Computed properties of Hf2Ti2N3 (C2/m)

The starting structure is a calculated one from the Open Quantum Materials Database.

How was it computed?
r2SCAN: meta-GGA DFT (our DFT code), gave the structure
HSE06: hybrid DFT (our DFT code), at the r2SCAN geometry
PBEsol: plane-wave DFT (our DFT code), relaxed for itself
SevenNet-0: machine-learned potential, relaxed for itself

Computing times, on virtual CPUs of a shared AMD EPYC server
Method | k-points | One run
r2SCAN (our DFT code) | 12×12×7 | 2.1 min on 1 CPU
r2SCAN (VASP) | 12×12×7 | not given
PBEsol (our DFT code) | 12×12×7 | 1.8 min on 1 CPU
OFR2 (VASP) | 12×12×7 | not given
r2SCAN+rVV10+SOC (our DFT code) | 12×12×7 | 81 s on 4 CPUs
HSE06 (our DFT code) | 11×11×7 | 55 s on 8 CPUs
SevenNet-0 | n/a | under 1 s on 1 CPU
PBEsol+DMFT (w2dynamics) | 12×8×12 | not given
One run is the wall time to compute the 7-atom cell from scratch, at fixed geometry with those k-points, plus any analysis of its bands, orbitals and charges, which differs between methods. DMFT's k-points and times are for primitive cells, which can have fewer atoms, and one run covers its bands and all the iterations of its loop.

HSE06 tends to make a metal's bands too wide and its moments too large, so a GGA is often nearer to measurement. The density of states is a broadened average over interpolated bands, and can be 20% or more from the value at the Fermi level itself.

Where are the atoms?
Monoclinic, C2/m (No. 12), with a = 10.554 Å, b = 3.137 Å, c = 5.269 Å, β = 105.5°
N 2a (0, 0, 0), 4i (0.7522, 0, 0.247)
Ti 4i (0.1427, 0, 0.356)
Hf 4i (0.3842, 0, 0.154)

What does the calculation predict?
Formation energy (eV/atom): r2SCAN gives −1.750, PBEsol gives −1.743, SevenNet-0 gives −1.636
Volume per atom (Å³): r2SCAN gives 12.00, PBEsol gives 11.82, SevenNet-0 gives 12.18
Bulk modulus (GPa): PBEsol gives 230, SevenNet-0 gives 226
Density of states at E_F (states/eV per atom): r2SCAN gives 0.42, HSE06 gives 0.34, PBEsol gives 0.44
Shear modulus (GPa): PBEsol gives 136, SevenNet-0 gives 93
Debye temperature from elasticity (K): PBEsol gives 537, SevenNet-0 gives 451
Highest phonon at Γ (cm⁻¹): PBEsol gives 614, SevenNet-0 gives 555

It has no band gap in r2SCAN, and the states at the Fermi level are mainly Ti d and Hf d. It has none in HSE06 either. Dynamical mean-field theory (PBEsol+DMFT in w2dynamics; U = 4.6 eV and J = 0.57 eV on Ti d; a static U of 6 eV on N p) describes the paramagnet at 600 K. Such results depend on U and J, and some true Mott insulators stay metals. The paramagnet is a Fermi liquid. It has a mass enhancement of 1.1 and no large unscreened d moment.

What is known of its stability?
At 0 K, PBEsol finds no imaginary vibration at the zone centre.